AlMoCo10 (R-3)

AlMoCo10 was built from TaMoCo10 (R-3; itself made from MoAl5 by substitution) by replacing Ta by Al.

Structure relaxed by PBEsol in the program VASP. Also run on that structure: r2SCAN (VASP). Relaxed separately: the machine-learned potential SevenNet-l3i5.

Computing times, on virtual CPUs of a shared Intel Xeon server
Method | k-points | One run
PBEsol (VASP) | 8×8×8 | not given
r2SCAN (VASP) | 8×8×8 | not given
SevenNet-l3i5 | n/a | under 1 s on 1 CPU
PBEsol+DMFT (w2dynamics) | 10×10×10 | 21 min on 16 CPUs
One run is the wall time to compute the 12-atom cell from scratch, at fixed geometry with those k-points, plus any analysis of its bands, orbitals and charges, which differs between methods. DMFT's k-points and times are for primitive cells, which can have fewer atoms, and one run covers its bands and all the iterations of its loop.

The density of states is a broadened average over interpolated bands, and can be 20% or more from the value at the Fermi level itself. The spins were started parallel, and another order may lie lower.

data_AlMoCo10
_symmetry_space_group_name_H-M 'R-3'
_symmetry_Int_Tables_number 148
_cell_length_a 4.309
_cell_length_b 4.309
_cell_length_c 24.195
_cell_angle_alpha 90
_cell_angle_beta 90
_cell_angle_gamma 120
loop_
_atom_site_label
_atom_site_fract_x
_atom_site_fract_y
_atom_site_fract_z
Co1 0 0 0.3348
Co2 0.337 0.0085 0.0834
Co3 0 0 0.1658
Mo1 0 0 0.5
Al1 0 0 0

At 0 K, SevenNet-l3i5 finds no imaginary vibration in a supercell of 48 atoms.

Formation energy (eV/atom): PBEsol gives −0.036, SevenNet-l3i5 gives −0.088
Spin moment per atom (μB): PBEsol gives 0.90, r2SCAN gives 1.24
Volume per atom (Å³): PBEsol gives 10.81, SevenNet-l3i5 gives 11.32
Bulk modulus (GPa): SevenNet-l3i5 gives 204
Density of states within 0.4 eV of E_F (states/eV per atom): PBEsol gives 1.29, r2SCAN gives 0.94

It has no band gap in PBEsol, and the states at the Fermi level are mainly Co d. Dynamical mean-field theory (PBEsol+DMFT in w2dynamics; U = 7.3 eV and J = 0.88 eV on Co d; U = 3.2 eV and J = 0.53 eV on Mo d) describes the paramagnet at 600 K. Such results depend on U and J. The paramagnet is a Fermi liquid. It has a mass enhancement of 1.7 and no large unscreened d moment.